Trigonal MgBe2Sb2 from first principles

MgBe2Sb2 was derived from MgBe2As2 (P-3m1) by replacing As by Sb.

How was it computed?
r2SCAN: meta-GGA DFT (VASP), gave the structure
PBEsol: plane-wave DFT (VASP), relaxed for itself
PET-OMat-S: machine-learned potential, relaxed for itself

Computing times, on virtual CPUs of a shared AMD EPYC server
Method | k-points | One run
r2SCAN (VASP) | 12×12×6 | 2.2 min on 1 CPU
PBEsol (VASP) | 12×12×6 | 51 s on 1 CPU
HSE06 (VASP) | 12×12×6 | 20 min on 8 CPUs
PET-OMat-S | n/a | under 1 s on 1 CPU
One run is the wall time to compute the 5-atom cell from scratch, at fixed geometry with those k-points, plus any analysis of its bands, orbitals and charges, which differs between methods. HSE06 (VASP) takes its exact exchange from every second k-point along each axis.

The density of states is a broadened average over interpolated bands, and can be 20% or more from the value at the Fermi level itself.

Where are the atoms?
The crystal is trigonal, P-3m1 (No. 164), with a = 4.099 Å, c = 6.981 Å. Its sites are Be 2d (1/3, 2/3, 0.378); Mg 1a (0, 0, 0); Sb 2d (2/3, 1/3, 0.259).

What is known of its stability?
At 0 K, r2SCAN finds no imaginary vibration at the zone centre, though PBEsol finds it unstable against strain.

What does the calculation predict?
Formation energy (eV/atom): r2SCAN gives −0.026, PBEsol gives 0.029, PET-OMat-S gives 0.042
Volume per atom (Å³): r2SCAN gives 20.31, PBEsol gives 19.91, PET-OMat-S gives 20.45
Density of states at E_F (states/eV per atom): r2SCAN gives 0.05, PBEsol gives 0.09
Highest phonon at Γ (cm⁻¹): r2SCAN gives 425, PBEsol gives 428, PET-OMat-S gives 407

It has no band gap in r2SCAN, and the states at the Fermi level are mainly Sb p. It has none in HSE06 either.